Relaxed structures: PbZnS2

Hydrostatic pressure was applied to PbZnS2. The atoms and the lattice relaxed at each pressure.

PbZnS2 (Pmn21), relaxed in r2SCAN+rVV10 (our DFT code):
{"group": "Pmn2_1", "cell": {"a": 3.922, "b": 11.493, "c": 4.482}, "sites": [["Pb", "2a", 0, 0.8756, 0.2542], ["S", "2a", 0, 0.1081, 0.2007], ["S", "2a", 0, 0.3878, 0.616], ["Zn", "2a", 0, 0.5422, 0.9291]]}

PbZnS2 (Pmn21), relaxed in rVV10 (our DFT code):
{"group": "Pmn2_1", "cell": {"a": 3.967, "b": 11.449, "c": 4.591}, "sites": [["Pb", "2a", 0, 0.8748, 0.2618], ["S", "2a", 0, 0.1134, 0.2057], ["S", "2a", 0, 0.3859, 0.6138], ["Zn", "2a", 0, 0.5446, 0.9187]]}

PbZnS2 (Pmn21), relaxed in LDA (CP2K):
{"group": "Pmn2_1", "cell": {"a": 3.855, "b": 11.213, "c": 4.37}, "sites": [["Pb", "2a", 0, 0.8755, 0.2581], ["S", "2a", 0, 0.1098, 0.2066], ["S", "2a", 0, 0.3821, 0.6092], ["Zn", "2a", 0, 0.5397, 0.9261]]}

PbZnS2 (Pmn21), at 1 GPa, relaxed in r2SCAN+rVV10 (our DFT code):
{"group": "Pmn2_1", "cell": {"a": 3.919, "b": 11.299, "c": 4.379}, "sites": [["Pb", "2a", 0, 0.8727, 0.2514], ["S", "2a", 0, 0.1091, 0.2174], ["S", "2a", 0, 0.3847, 0.6108], ["Zn", "2a", 0, 0.5446, 0.9205]]}

PbZnS2 (Pmn21), at 1 GPa, relaxed in rVV10 (our DFT code):
{"group": "Pmn2_1", "cell": {"a": 3.959, "b": 11.289, "c": 4.493}, "sites": [["Pb", "2a", 0, 0.8726, 0.2573], ["S", "2a", 0, 0.1143, 0.2182], ["S", "2a", 0, 0.3832, 0.6117], ["Zn", "2a", 0, 0.5468, 0.9129]]}

PbZnS2 (Pmn21), at 1 GPa, relaxed in LDA (CP2K):
{"group": "Pmn2_1", "cell": {"a": 3.852, "b": 11.051, "c": 4.282}, "sites": [["Pb", "2a", 0, 0.8721, 0.2653], ["S", "2a", 0, 0.1097, 0.2272], ["S", "2a", 0, 0.3791, 0.596], ["Zn", "2a", 0, 0.5411, 0.9115]]}

PbZnS2 (Pmn21), at 2 GPa, relaxed in r2SCAN+rVV10 (our DFT code):
{"group": "Pmn2_1", "cell": {"a": 3.914, "b": 11.156, "c": 4.312}, "sites": [["Pb", "2a", 0, 0.8704, 0.2493], ["S", "2a", 0, 0.1096, 0.2271], ["S", "2a", 0, 0.3827, 0.6086], ["Zn", "2a", 0, 0.5466, 0.915]]}

PbZnS2 (Pmn21), at 2 GPa, relaxed in rVV10 (our DFT code):
{"group": "Pmn2_1", "cell": {"a": 3.95, "b": 11.16, "c": 4.427}, "sites": [["Pb", "2a", 0, 0.8704, 0.2567], ["S", "2a", 0, 0.1146, 0.2275], ["S", "2a", 0, 0.3813, 0.6092], ["Zn", "2a", 0, 0.5486, 0.9067]]}

PbZnS2 (Pmn21), at 4 GPa, relaxed in r2SCAN+rVV10 (our DFT code):
{"group": "Pmn2_1", "cell": {"a": 3.858, "b": 10.776, "c": 4.042}, "sites": [["Pb", "2a", 0, 0.8473, 0.4074], ["S", "2a", 0, 0.0925, 0.4255], ["S", "2a", 0, 0.383, 0.4704], ["Zn", "2a", 0, 0.5754, 0.6967]]}

PbZnS2 (Pmn21), at 4 GPa, relaxed in rVV10 (our DFT code):
{"group": "Pmn2_1", "cell": {"a": 3.915, "b": 10.904, "c": 4.123}, "sites": [["Pb", "2a", 0, 0.8476, 0.4007], ["S", "2a", 0, 0.0946, 0.4138], ["S", "2a", 0, 0.3821, 0.4781], ["Zn", "2a", 0, 0.5741, 0.7074]]}

PbZnS2 (Pmn21), at 4 GPa, relaxed in LDA (CP2K):
{"group": "Pmn2_1", "cell": {"a": 3.803, "b": 10.496, "c": 3.975}, "sites": [["Pb", "2a", 0, 0.8458, 0.4047], ["S", "2a", 0, 0.0942, 0.43], ["S", "2a", 0, 0.3813, 0.4766], ["Zn", "2a", 0, 0.58, 0.6887]]}
